Computed properties of Al2Mo4W (R3m)

This crystal was modelled from Ta2W5 (R-3m) by replacing Ta by Al, then replacing 80% of the W by Mo in an ordered pattern.

Method
We optimised the atoms and lattice with plane-wave r2SCAN in our DFT code, keeping the symmetry. For comparison we relaxed it with the hybrid HSE06 (our DFT code), the machine-learned potential PET-OMat-S and the hybrid HSEsol (our DFT code).

Computing times, on virtual CPUs of a shared Intel Xeon server
Method | k-points | One run
r2SCAN (our DFT code) | 9×9×9 | 3.8 min on 1 CPU
rMS-RPBEl (VASP) | 9×9×9 | not given
r2SCAN+D3(BJ) (our DFT code) | 9×9×9 | 80 s on 1 CPU
HSE06 (our DFT code) | 7×7×7 | 98 s on 4 CPUs
HSEsol (our DFT code) | 7×7×7 | 1.7 min on 4 CPUs
PET-OMat-S | n/a | under 1 s on 1 CPU
One run is the wall time to compute the 7-atom cell from scratch, at fixed geometry with those k-points, plus any analysis of its bands, orbitals and charges, which differs between methods.

HSE06 tends to make a metal's bands too wide and its moments too large, so a GGA is often nearer to measurement. HSEsol tends to make a metal's bands too wide and its moments too large, so a GGA is often nearer to measurement. HSEsol is HSE06's screened hybrid on PBEsol in place of PBE. The density of states is a broadened average over interpolated bands, and can be 20% or more from the value at the Fermi level itself.

Properties
Property | Method and value
Formation energy (eV/atom) | r2SCAN gives −0.067, HSE06 gives −0.051, PET-OMat-S gives −0.068
Volume per atom (Å³) | r2SCAN gives 15.48, HSE06 gives 15.40, PET-OMat-S gives 15.66, HSEsol gives 15.13
Bulk modulus (GPa) | PET-OMat-S gives 193
Density of states within 0.4 eV of E_F (states/eV per atom) | r2SCAN gives 0.76, HSE06 gives 0.56, HSEsol gives 0.56

It has no band gap in r2SCAN, and the states at the Fermi level are mainly Mo d. It has none in HSE06 or HSEsol either.

Stability
At 0 K, PET-OMat-S finds no imaginary vibration in a supercell of 56 atoms. Its r2SCAN energy of mixing from Al2W5 and Al2Mo5 in the R-3m structure is −18 meV/atom.

Structure
The crystal is trigonal (R3m). Its primitive cell in extended XYZ format, in Å:
7
Lattice="2.2231 3.8506 0 -2.2231 3.8506 0 0 -2.567 6.329" pbc="T T T"
Al 0 0 5.387
Al 0 5.134 0.948
Mo 0 5.134 6.32
Mo 0 5.134 3.734
Mo 0 2.567 1.883
Mo 0 2.567 4.46
W 0 0 2.583